Computed properties of Ga8Se5S3 (P3m1)

The starting structure is that of GaSe (P-6m2), with 3/8 of the Se replaced by S in one ordered arrangement.

We optimised the atoms and lattice with plane-wave PBE+D3(BJ) in our DFT code, keeping the symmetry. We then ran the hybrid HSE06@PBE (GPAW) on the result. For comparison we relaxed it with the machine-learned potential MACE-MPA-0+D3(BJ).

Computing times, on virtual CPUs of a shared Intel Xeon (Granite Rapids) server
Method | k-points | One run
PBE+D3(BJ) (our DFT code) | 8×8×1 | 2.3 min on 1 CPU
r2SCAN+D3(BJ)-ATM (our DFT code) | 8×8×1 | 87 s on 1 CPU
HSE06@PBE (GPAW) | 5×5×1 | not given
MACE-MPA-0+D3(BJ) | n/a | under 1 s on 1 CPU
One run is the wall time to compute the 16-atom cell from scratch, at fixed geometry with those k-points, plus any analysis of its bands, orbitals and charges, which differs between methods.

The formation energy's elemental references include the S8 molecule.

The crystal is trigonal (P3m1). Its primitive cell in fractional coordinates:
a, b, c = 3.706, 3.706, 31.373 Å; α, β, γ = 90°, 90°, 120°
S 0 0 0.0716
S 0.6667 0.3333 0.8233
S 0.6667 0.3333 0.6793
Ga 0.3333 0.6667 0.0387
Ga 0.3333 0.6667 0.464
Ga 0 0 0.2085
Ga 0 0 0.2863
Ga 0.3333 0.6667 0.5418
Ga 0.3333 0.6667 0.9607
Ga 0 0 0.7122
Ga 0 0 0.7904
Se 0 0 0.4256
Se 0.6667 0.3333 0.3248
Se 0.6667 0.3333 0.1701
Se 0 0 0.9223
Se 0 0 0.5803

Property | Method and value
Band gap (eV) | PBE+D3(BJ) gives 0.85, HSE06@PBE gives 1.61
Formation energy (eV/atom) | PBE+D3(BJ) gives −0.617, MACE-MPA-0+D3(BJ) gives −0.641
Volume per atom (Å³) | PBE+D3(BJ) gives 23.32, MACE-MPA-0+D3(BJ) gives 23.71
Bulk modulus (GPa) | MACE-MPA-0+D3(BJ) gives 38

In PBE+D3(BJ) the gap is direct; the valence edge is mainly Se p and S p.

The measured band gap is 2.24 eV at 300 K (Shih et al., 2024; on samples of about this composition whose sites are disordered), while HSE06@PBE gives 1.61 eV.

At 0 K, MACE-MPA-0+D3(BJ) finds no imaginary vibration in a supercell of 64 atoms.